BaSrHf2O6 (P42/mcm)

This crystal was modelled from BaSrHf2O6 (I-42m; itself made from SrHfO3 by substitution) by rearranging the Sr and Ba atoms into a pattern of space group P42/mcm.

Method
PBE: plane-wave DFT (Quantum ESPRESSO), gave the structure
HSE06@PBE: hybrid DFT (GPAW), at the PBE geometry
MACE-MPA-0: machine-learned potential, relaxed for itself

Computing times, on virtual CPUs of a shared server
Method | k-points | One run
PBE (Quantum ESPRESSO) | 4×4×3 | 5.1 min on 8 CPUs
HSE06@PBE (GPAW) | 2×2×2 | not given
MACE-MPA-0 | n/a | under 1 s on 1 CPU
One run is the wall time to compute the 20-atom cell from scratch, at fixed geometry with those k-points, plus any analysis of its bands, orbitals and charges, which differs between methods.

Structure
The crystal is tetragonal (P42/mcm). Its primitive cell in fractional coordinates:
a, b, c = 5.866, 5.866, 8.364 Å; α, β, γ = 90°, 90°, 90°
O 0.7878 0.7878 0.2597
O 0.2813 0.2813 0.7597
O 0.2122 0.7878 0.7597
O 0.7187 0.2813 0.2597
O 0.7878 0.2122 0.7597
O 0.2813 0.7187 0.2597
O 0.7187 0.7187 0.7597
O 0.2122 0.2122 0.2597
O 0 0.5 0.0097
O 0.5 0 0.5097
O 0.5 0 0.0097
O 0 0.5 0.5097
Sr 0 0 0.5097
Sr 0 0 0.0097
Ba 0.5 0.5 0.0097
Ba 0.5 0.5 0.5097
Hf 0.5 0 0.2597
Hf 0 0.5 0.7597
Hf 0 0.5 0.2597
Hf 0.5 0 0.7597

Properties
Band gap (eV): PBE gives 3.86, HSE06@PBE gives 5.54
Formation energy (eV/atom): PBE gives −3.320, MACE-MPA-0 gives −3.527
Volume per atom (Å³): PBE gives 14.39, MACE-MPA-0 gives 14.46

In PBE the gap is nearly direct in this ordered cell; the valence edge is mainly O p; the conduction edge is mainly Hf d.

Stability
At 0 K, MACE-MPA-0 finds it unstable, with imaginary vibration at the zone centre (down to 52i cm⁻¹). In PBE another ordering, of space group P4/nbm, lies 3 meV/atom lower.